Computed properties of Pt2AgSn (Fm-3m)

This crystal was built from Rh2AgSn (Fm-3m) by replacing Rh by Pt.

The geometry is from r2SCAN (our DFT code, 500 eV cutoff) under symmetry constraints. Values from the hybrid HSE06 (our DFT code) follow a separate relaxation.

Computing times, on virtual CPUs of a shared AMD EPYC server
Method | k-points | One run
r2SCAN (our DFT code) | 10×10×10 | 24 s on 1 CPU
r2SCAN-L (VASP) | 10×10×10 | not given
SCAN (GPAW) | 10×10×10 | not given
HSE06 (our DFT code) | 8×8×8 | 21 s on 4 CPUs
One run is the wall time to compute the 4-atom cell from scratch, at fixed geometry with those k-points, plus any analysis of its bands, orbitals and charges, which differs between methods.

A machine-learned potential finds that this structure, once disturbed, distorts and gains at least 41 meV per atom. The plasma energy is the unscreened one, from the bands' slopes on the Fermi surface, which was sampled on a fine grid of its own, and not on the k-mesh. It is not the plasmon's energy, which is shifted by transitions between bands. Among metals that have been measured, Drude fits to optical data mostly come within 10% of such values for simple and noble metals. They are up to about 40% lower for transition metals and their compounds, and lower still for strongly correlated ones. Spin-orbit coupling can matter with Pt: in tests on metals with 5d elements, it lowered the plasma energy by 5% typically and 17% at most. The product ρλ of resistivity and mean free path follows from the Fermi surface alone, which was sampled on a fine grid of its own, and not on the k-mesh. It assumes one mean free path λ for all electrons, and gives neither ρ nor λ by itself. The smaller it is, the less resistivity a thin film's or wire's surfaces add. As a guide to real films it is rough: among metals that have been measured, fits to resistivity against thickness match it for some, and are larger for most, at times tenfold. Spin-orbit coupling can matter with Pt: in tests on W and Pt, it raised ρλ by 10 to 25%. HSE06 tends to make a metal's bands too wide and its moments too large, so a GGA is often nearer to measurement.

The crystal is cubic (Fm-3m). Its primitive cell in POSCAR format:
Pt2AgSn
1.0
0 3.2361 3.2361
3.2361 0 3.2361
3.2361 3.2361 0
Pt Ag Sn
2 1 1
Direct
0.25 0.25 0.25
0.75 0.75 0.75
0 0 0
0.5 0.5 0.5

At 0 K, PBEsol in our DFT code finds it unstable against strain.

Property | Method and value
Formation energy (eV/atom) | r2SCAN gives −0.237, HSE06 gives −0.354
Volume per atom (Å³) | r2SCAN gives 16.94, HSE06 gives 16.86
Drude plasma energy (mean over directions), in eV | r2SCAN gives 7.88
Resistivity times mean free path, ρλ (mean over directions), in 10⁻¹⁶ Ω m² | r2SCAN gives 8.3

It has no band gap in r2SCAN, and the states at the Fermi level are mainly Pt d and Sn p. It has none in HSE06 either. Local-orbital rev-vdW-DF2 in the program CP2K disagrees on the formation energy, giving −0.103 eV/atom.